Relaxed structures: SnPbGe2Se4

Biaxial strain was applied to SnPbGe2Se4 in the (001) plane. Positive strain is tensile. Indices refer to the conventional cell of the ordered crystal (Pm). The atoms and the rest of the lattice relaxed, so that the only stress is the imposed one.

SnPbGe2Se4 (Pm), +0.75% biaxial strain in the (001) plane, relaxed in rVV10 (VASP):
{"group": "Pm", "cell": {"a": 4.557, "b": 4.18, "c": 11.621, "beta": 90.4}, "sites": [["Ge", "1a", 0.8625, 0, 0.3852], ["Ge", "1b", 0.3616, 0.5, 0.621], ["Pb", "1b", 0.0985, 0.5, 0.1352], ["Se", "1a", 0.5514, 0, 0.1065], ["Se", "1a", 0.9916, 0, 0.602], ["Se", "1b", 0.0321, 0.5, 0.8839], ["Se", "1b", 0.4933, 0.5, 0.3997], ["Sn", "1a", 0.6089, 0, 0.8665]]}

SnPbGe2Se4 (Pm), +1.5% biaxial strain in the (001) plane, relaxed in rVV10 (VASP):
{"group": "Pm", "cell": {"a": 4.591, "b": 4.211, "c": 11.572, "beta": 90.34}, "sites": [["Ge", "1a", 0.8621, 0, 0.3848], ["Ge", "1b", 0.3607, 0.5, 0.6213], ["Pb", "1b", 0.1004, 0.5, 0.1351], ["Se", "1a", 0.5473, 0, 0.1071], ["Se", "1a", 0.9954, 0, 0.6018], ["Se", "1b", 0.0271, 0.5, 0.8836], ["Se", "1b", 0.4975, 0.5, 0.3998], ["Sn", "1a", 0.6095, 0, 0.8664]]}

SnPbGe2Se4 (Pm), +2.25% biaxial strain in the (001) plane, relaxed in rVV10 (VASP):
{"group": "Pm", "cell": {"a": 4.625, "b": 4.242, "c": 11.52, "beta": 90.27}, "sites": [["Ge", "1a", 0.8618, 0, 0.3844], ["Ge", "1b", 0.3598, 0.5, 0.6215], ["Pb", "1b", 0.1021, 0.5, 0.1352], ["Se", "1a", 0.5429, 0, 0.1075], ["Se", "1a", 0.9993, 0, 0.6016], ["Se", "1b", 0.0221, 0.5, 0.8834], ["Se", "1b", 0.5018, 0.5, 0.4], ["Sn", "1a", 0.6102, 0, 0.8663]]}

SnPbGe2Se4 (Pm), +2.25% biaxial strain in the (001) plane, other dimensions held, relaxed in rVV10 (VASP):
{"group": "Pm", "cell": {"a": 4.625, "b": 4.242, "c": 11.668, "beta": 90.44}, "sites": [["Ge", "1a", 0.8567, 0, 0.3862], ["Ge", "1b", 0.3561, 0.5, 0.6197], ["Pb", "1b", 0.1074, 0.5, 0.1331], ["Se", "1a", 0.5495, 0, 0.107], ["Se", "1a", 0.9938, 0, 0.6014], ["Se", "1b", 0.0273, 0.5, 0.884], ["Se", "1b", 0.495, 0.5, 0.4006], ["Sn", "1a", 0.6142, 0, 0.868]]}
